Relaxed structures: Te2Se

Biaxial strain was applied to Te2Se in the (0001) plane. Positive strain is tensile. The atoms and the rest of the lattice relaxed, so that the only stress is the imposed one.

Te2Se (R3m), relaxed in LDA (SIESTA):
{"group": "R3m", "cell": {"a": 4.064, "c": 18.458}, "sites": [["Se", "3a", 0, 0, 0.5183], ["Te", "3a", 0, 0, 0.7617], ["Te", "3a", 0, 0, 0.9921]]}

Te2Se (R3m), -1% biaxial strain in the (0001) plane, relaxed in r2SCAN+D3(BJ) (VASP):
{"group": "R3m", "cell": {"a": 4.023, "c": 19.555}, "sites": [["Se", "3a", 0, 0, 0.5116], ["Te", "3a", 0, 0, 0.762], ["Te", "3a", 0, 0, 0.9986]]}

Te2Se (R3m), -1% biaxial strain in the (0001) plane, relaxed in rev-vdW-DF2 (Quantum ESPRESSO):
{"group": "R3m", "cell": {"a": 4.05, "c": 19.331}, "sites": [["Se", "3a", 0, 0, 0.5141], ["Te", "3a", 0, 0, 0.7618], ["Te", "3a", 0, 0, 0.9963]]}

Te2Se (R3m), -1% biaxial strain in the (0001) plane, relaxed in LDA (SIESTA):
{"group": "R3m", "cell": {"a": 4.023, "c": 18.633}, "sites": [["Se", "3a", 0, 0, 0.4815], ["Te", "3a", 0, 0, 0.008], ["Te", "3a", 0, 0, 0.2383]]}

Te2Se (R3m), -2% biaxial strain in the (0001) plane, relaxed in r2SCAN+D3(BJ) (VASP):
{"group": "R3m", "cell": {"a": 3.982, "c": 19.705}, "sites": [["Se", "3a", 0, 0, 0.5119], ["Te", "3a", 0, 0, 0.7619], ["Te", "3a", 0, 0, 0.9984]]}

Te2Se (R3m), -2% biaxial strain in the (0001) plane, relaxed in rev-vdW-DF2 (Quantum ESPRESSO):
{"group": "R3m", "cell": {"a": 4.009, "c": 19.487}, "sites": [["Se", "3a", 0, 0, 0.4857], ["Te", "3a", 0, 0, 0.0039], ["Te", "3a", 0, 0, 0.2383]]}

Te2Se (R3m), -2% biaxial strain in the (0001) plane, relaxed in LDA (SIESTA):
{"group": "R3m", "cell": {"a": 3.983, "c": 18.803}, "sites": [["Se", "3a", 0, 0, 0.5187], ["Te", "3a", 0, 0, 0.7616], ["Te", "3a", 0, 0, 0.9919]]}

Te2Se (R3m), -3% biaxial strain in the (0001) plane, relaxed in r2SCAN+D3(BJ) (VASP):
{"group": "R3m", "cell": {"a": 3.941, "c": 19.842}, "sites": [["Se", "3a", 0, 0, 0.5123], ["Te", "3a", 0, 0, 0.7618], ["Te", "3a", 0, 0, 0.9982]]}

Te2Se (R3m), -3% biaxial strain in the (0001) plane, relaxed in rev-vdW-DF2 (Quantum ESPRESSO):
{"group": "R3m", "cell": {"a": 3.968, "c": 19.634}, "sites": [["Se", "3a", 0, 0, 0.4854], ["Te", "3a", 0, 0, 0.0041], ["Te", "3a", 0, 0, 0.2383]]}

Te2Se (R3m), -3% biaxial strain in the (0001) plane, relaxed in LDA (SIESTA):
{"group": "R3m", "cell": {"a": 3.942, "c": 18.962}, "sites": [["Se", "3a", 0, 0, 0.481], ["Te", "3a", 0, 0, 0.0083], ["Te", "3a", 0, 0, 0.2384]]}

Te2Se (R3m), -3% biaxial strain in the (0001) plane, other dimensions held, relaxed in r2SCAN+D3(BJ) (VASP):
{"group": "R3m", "cell": {"a": 3.941, "c": 19.403}, "sites": [["Se", "3a", 0, 0, 0.5141], ["Te", "3a", 0, 0, 0.7618], ["Te", "3a", 0, 0, 0.9963]]}

Te2Se (R3m), -3% biaxial strain in the (0001) plane, other dimensions held, relaxed in rev-vdW-DF2 (Quantum ESPRESSO):
{"group": "R3m", "cell": {"a": 3.968, "c": 19.16}, "sites": [["Se", "3a", 0, 0, 0.4833], ["Te", "3a", 0, 0, 0.0062], ["Te", "3a", 0, 0, 0.2383]]}

Te2Se (R3m), -3% biaxial strain in the (0001) plane, other dimensions held, relaxed in LDA (SIESTA):
{"group": "R3m", "cell": {"a": 3.942, "c": 18.459}, "sites": [["Se", "3a", 0, 0, 0.4787], ["Te", "3a", 0, 0, 0.0105], ["Te", "3a", 0, 0, 0.2386]]}
